Relaxed structures: AuZn

In AuZn, every Au atom was replaced by Ni, Cu, Pd or Ag. Each began in the structure of AuZn, and the atoms and the lattice relaxed within its symmetry.

NiZn (Pm-3m), unstable to distortion according to a learned potential, relaxed in PBEsol (Quantum ESPRESSO):
{"group": "Pm-3m", "cell": {"a": 2.84}, "sites": [["Ni", "1a", 0, 0, 0], ["Zn", "1b", 0.5, 0.5, 0.5]]}

NiZn (Pm-3m), unstable to distortion according to a learned potential, relaxed in LDA (VASP):
{"group": "Pm-3m", "cell": {"a": 2.812}, "sites": [["Ni", "1a", 0, 0, 0], ["Zn", "1b", 0.5, 0.5, 0.5]]}

PdZn (Pm-3m), unstable to distortion according to a learned potential, relaxed in PBEsol (Quantum ESPRESSO):
{"group": "Pm-3m", "cell": {"a": 3.013}, "sites": [["Pd", "1a", 0, 0, 0], ["Zn", "1b", 0.5, 0.5, 0.5]]}

PdZn (Pm-3m), unstable to distortion according to a learned potential, relaxed in LDA (VASP):
{"group": "Pm-3m", "cell": {"a": 2.988}, "sites": [["Pd", "1a", 0, 0, 0], ["Zn", "1b", 0.5, 0.5, 0.5]]}

PdZn (Pm-3m), held on the lattice of AuZn, relaxed in PBEsol (Quantum ESPRESSO):
{"group": "Pm-3m", "cell": {"a": 3.124}, "sites": [["Pd", "1a", 0, 0, 0], ["Zn", "1b", 0.5, 0.5, 0.5]]}

PdZn (Pm-3m), held on the lattice of AuZn, relaxed in LDA (VASP):
{"group": "Pm-3m", "cell": {"a": 3.102}, "sites": [["Pd", "1a", 0, 0, 0], ["Zn", "1b", 0.5, 0.5, 0.5]]}
